Relaxed structures: SrVN2

Films of SrVN2 with (010) faces were cut to different thicknesses. Each has the bulk's composition, and bare surfaces. Indices refer to the conventional cell of the ordered crystal (P21/c). The in-plane lattice was held at the bulk's, and all atoms relaxed.

SrVN2 (P21/c), relaxed in PBEsol (Quantum ESPRESSO):
{"group": "P2_1/c", "cell": {"a": 6.272, "b": 7.289, "c": 5.573, "beta": 114.29}, "sites": [["N", "4e", 0.2087, 0.5982, 0.5862], ["N", "4e", 0.2726, 0.2382, 0.3958], ["Sr", "4e", 0.3432, 0.5732, 0.1791], ["V", "4e", 0.1233, 0.1446, 0.0679]]}

The (010) surface of SrVN2 (P21/c), 3.7 Å film, relaxed in PBEsol (Quantum ESPRESSO):
8
Lattice="5.5716 -0.0014 0 -2.581 5.7182 0 0 0 15.5842" pbc="T T F"
Sr 1.479 3.325 6.71
N -0.368 1.609 7.128
N -0.202 5.109 7.138
V 1.009 0.497 7.804
V 3.795 0.497 7.781
N 2.584 5.108 8.446
N 2.418 1.608 8.457
Sr -1.307 3.325 8.874

The (010) surface of SrVN2 (P21/c), 7.3 Å film, relaxed in PBEsol (Quantum ESPRESSO):
16
Lattice="5.5716 -0.0014 0 -2.581 5.7182 0 0 0 19.2369" pbc="T T F"
Sr 2.759 3.742 6.646
N 0.39 4.715 6.793
V 2.884 0.649 7.198
N 4.298 1.614 7.732
N 1.489 1.588 7.89
V 0.057 0.716 8.527
N 3.048 4.537 8.951
Sr 0.075 3.736 9.073
Sr 2.916 1.981 10.164
N -0.058 1.18 10.286
V 2.934 5.001 10.709
N 1.501 4.129 11.347
N -1.307 4.103 11.505
V 0.107 5.068 12.039
N 2.601 1.002 12.444
Sr 0.232 1.975 12.591

The (010) surface of SrVN2 (P21/c), 11.0 Å film, relaxed in PBEsol (Quantum ESPRESSO):
24
Lattice="5.5716 -0.0014 0 -2.581 5.7182 0 0 0 22.8897" pbc="T T F"
Sr 2.754 3.732 6.628
N 0.397 4.704 6.798
V 2.882 0.636 7.218
N 4.286 1.617 7.764
N 1.482 1.583 7.897
V 0.054 0.704 8.516
N 3.058 4.499 8.933
Sr 0.068 3.718 9.064
Sr 2.888 1.942 10.155
N -0.043 1.136 10.317
V 2.929 4.991 10.665
N 1.484 4.143 11.357
N -1.302 4.143 11.533
V 0.143 4.992 12.225
N 2.743 1.135 12.573
Sr 0.103 1.943 12.735
Sr 2.854 3.718 13.826
N 0.272 4.5 13.957
V 2.84 0.703 14.373
N 4.268 1.582 14.992
N 1.5 1.618 15.126
V 0.097 0.637 15.672
N 3.183 4.703 16.092
Sr -0.032 3.733 16.262
